Relaxed structures from a DFT study of Mg on Nb's site in Nb2O5 (C2/c)

They can include metastable forms and reference structures, such as a clean host or a free molecule. Learned potentials proposed many of the starting structures, and made any amorphous part.

A periodic cell (MgNb19O50, charge -3), relaxed in DD-RSH-CAM:
70
Lattice="6.3972 -7.3394 0.0298 -7.8231 -2.4465 5.3619 -4.9713 -7.3394 -5.4214" pbc="T T T"
Nb -0.624 -13.535 -4.094
O -5.402 -6.831 -4.055
Nb -3.531 -11.087 -4.022
Mg -3.497 -6.158 -3.932
O -1.725 -15.034 -3.379
O -1.732 -10.101 -3.419
O 2.157 -11.924 -2.771
O -4.224 -9.514 -2.812
O -0.732 -12.489 -2.61
O -7.131 -10.043 -2.634
O -0.764 -7.583 -2.613
O -3.205 -11.854 -2.083
O 3.162 -9.432 -2.015
O -3.224 -7.022 -1.976
O -6.076 -12.778 -1.398
Nb -1.502 -11.066 -1.429
O 0.325 -10.369 -1.374
Nb -7.819 -8.518 -1.412
Nb -4.205 -8.525 -1.354
O -6.026 -7.922 -1.361
Nb -1.487 -6.081 -1.392
O 0.35 -5.498 -1.353
Nb 2.106 -10.972 -1.346
Nb 2.139 -6.076 -1.308
Nb -4.345 -13.62 -1.222
O -8.804 -11.94 -0.754
O -2.381 -14.342 -0.679
O -2.451 -9.447 -0.688
O 3.954 -7.014 -0.667
O -2.444 -4.563 -0.69
O -4.91 -14.944 -0.247
O -4.918 -10.023 -0.099
O 1.485 -7.613 -0.109
O -4.933 -5.125 -0.102
O 1.471 -2.706 -0.065
O -7.863 -14.44 0.049
O -7.819 -9.518 0.042
O -1.471 -11.958 0.094
O -1.464 -7.066 0.087
O -1.482 -2.187 0.076
O -10.243 -10.216 0.543
O 2.379 -5.215 0.644
O -3.96 -12.557 0.661
O -3.957 -7.636 0.689
O -3.944 -2.751 0.706
O -6.751 -11.626 1.275
Nb -8.638 -11.004 1.266
Nb -2.158 -8.601 1.293
O -6.75 -6.733 1.328
Nb -8.581 -6.157 1.301
O -0.382 -4.288 1.328
Nb -2.189 -3.687 1.317
Nb -4.997 -11.04 1.35
O -0.358 -9.183 1.35
Nb 1.453 -8.543 1.409
Nb -4.971 -6.115 1.37
O -3.143 -10.092 2.006
O -9.469 -7.618 2.009
O -3.146 -5.215 1.999
O -5.639 -9.535 2.585
O 0.788 -7.079 2.566
O -5.605 -4.662 2.627
O -2.175 -7.588 2.758
O -8.577 -5.114 2.753
O -4.672 -7.034 3.353
O -4.659 -2.13 3.371
Nb -2.884 -10.985 4
O -1.074 -10.375 4.036
Nb -2.859 -6.093 4.007
Nb -5.676 -3.616 4.114

A periodic cell (MgNb19O50, charge -2, net moment 1 μB), relaxed in DD-RSH-CAM:
70
Lattice="6.3972 -7.3394 0.0298 -7.8231 -2.4465 5.3619 -4.9713 -7.3394 -5.4214" pbc="T T T"
Nb -0.642 -13.538 -4.078
Nb -3.519 -11.041 -4.063
O -5.413 -6.817 -4.041
Mg -3.495 -6.194 -3.88
O -1.744 -15.03 -3.37
O -1.748 -10.108 -3.409
O 2.155 -11.927 -2.776
O -4.22 -9.515 -2.813
O -0.768 -12.47 -2.599
O -7.147 -10.043 -2.62
O -0.771 -7.587 -2.614
O -3.254 -11.881 -2.046
O 3.168 -9.437 -2.011
O -3.229 -7.03 -1.965
Nb -4.217 -13.424 -1.384
Nb -1.416 -11.017 -1.409
Nb -7.812 -8.531 -1.426
O -6.04 -7.916 -1.362
Nb -1.471 -6.092 -1.386
O -6.024 -12.883 -1.34
Nb 2.157 -10.993 -1.343
O 0.354 -10.349 -1.34
Nb -4.208 -8.535 -1.345
Nb 2.141 -6.083 -1.302
O 0.353 -5.496 -1.345
O -8.797 -11.946 -0.758
O -2.5 -14.376 -0.688
O -2.445 -9.456 -0.695
O 3.953 -7.01 -0.651
O -2.44 -4.559 -0.683
O -4.856 -14.972 -0.23
O -4.923 -10.026 -0.104
O 1.488 -7.61 -0.109
O -4.925 -5.13 -0.106
O 1.452 -2.707 -0.108
O -7.832 -9.515 0.038
O -7.867 -14.443 0.067
O -1.475 -11.978 0.064
O -1.463 -7.071 0.093
O -1.481 -2.187 0.083
O -10.249 -10.223 0.531
O -3.954 -12.542 0.672
O -3.959 -7.641 0.695
O 2.376 -5.197 0.655
O -3.942 -2.754 0.706
O -6.759 -11.623 1.277
Nb -8.635 -11.002 1.259
Nb -4.996 -11.041 1.349
Nb -2.168 -8.597 1.306
O -6.765 -6.724 1.307
Nb -8.61 -6.152 1.313
Nb -2.171 -3.702 1.326
O -0.354 -9.178 1.351
Nb 1.458 -8.58 1.382
Nb -4.986 -6.115 1.369
O -0.372 -4.284 1.355
O -3.147 -10.09 2.011
O -9.476 -7.625 2.026
O -3.126 -5.216 2.001
O 0.771 -7.034 2.539
O -5.638 -9.533 2.59
O -5.598 -4.654 2.616
O -2.176 -7.598 2.774
O -8.576 -5.117 2.76
O -4.675 -2.111 3.349
O -4.657 -7.029 3.365
Nb -2.885 -10.981 4.009
O -1.075 -10.369 4.029
Nb -2.88 -6.118 4.019
Nb -5.677 -3.591 4.087

A periodic cell (MgNb19O50, charge -1), relaxed in r2SCAN:
70
Lattice="6.3972 -7.3394 0.0298 -7.8231 -2.4465 5.3619 -4.9713 -7.3394 -5.4214" pbc="T T T"
Nb -0.599 -13.546 -4.088
Nb -3.536 -11.081 -4.075
O -5.379 -6.982 -4.051
Mg -3.556 -6.344 -3.993
O -1.739 -15.053 -3.388
O -1.719 -10.137 -3.407
O 2.84 -11.886 -2.927
O -4.255 -9.519 -2.905
O -0.746 -7.477 -2.624
O -0.633 -12.541 -2.509
O -7.108 -10.043 -2.547
O -3.181 -11.869 -2.035
O 3.162 -9.372 -1.983
O -3.228 -7.012 -1.961
Nb -1.528 -11.055 -1.495
O 0.433 -10.364 -1.526
O -6.07 -12.654 -1.388
Nb -7.796 -8.484 -1.412
Nb -4.237 -8.543 -1.371
O -6.026 -7.778 -1.35
O 0.305 -5.35 -1.391
Nb -1.497 -6.114 -1.301
Nb 2.087 -6.039 -1.326
Nb -4.413 -13.645 -1.157
Nb 2.179 -10.881 -1.195
O -8.833 -11.896 -0.78
O -2.407 -9.431 -0.714
O 3.934 -6.968 -0.669
O -2.45 -14.327 -0.635
O -2.425 -4.549 -0.596
O -5.051 -15.058 -0.284
O -4.96 -5.224 -0.258
O -4.963 -10.054 -0.194
O 1.416 -7.628 -0.21
O 1.412 -2.743 -0.185
O -7.761 -9.503 0.107
O -7.818 -14.396 0.16
O -1.377 -11.871 0.223
O -1.39 -7.076 0.225
O -1.435 -2.186 0.186
O -10.288 -10.223 0.544
O -3.961 -12.558 0.621
O -3.961 -2.808 0.608
O -3.944 -7.71 0.704
O 2.414 -5.258 0.665
Nb -8.618 -10.979 1.235
Nb -8.505 -5.964 1.236
O -6.777 -11.773 1.271
O -0.339 -9.344 1.347
Nb -2.146 -8.662 1.343
O -6.815 -6.894 1.32
Nb -4.997 -6.164 1.317
Nb -5.049 -11.028 1.352
Nb 1.384 -8.46 1.425
O -0.358 -4.454 1.369
Nb -2.121 -3.738 1.369
O -3.166 -10.16 2.009
O -3.182 -5.264 1.985
O -9.978 -7.41 2.174
O -5.707 -9.497 2.49
O 0.711 -7.004 2.486
O -5.675 -4.651 2.49
O -2.128 -7.631 2.858
O -8.531 -5.133 2.855
O -4.656 -2.089 3.339
O -4.671 -6.998 3.36
O -1.071 -10.237 4.024
Nb -2.856 -6.095 4.024
Nb -5.685 -3.598 4.035
Nb -2.856 -10.946 4.07
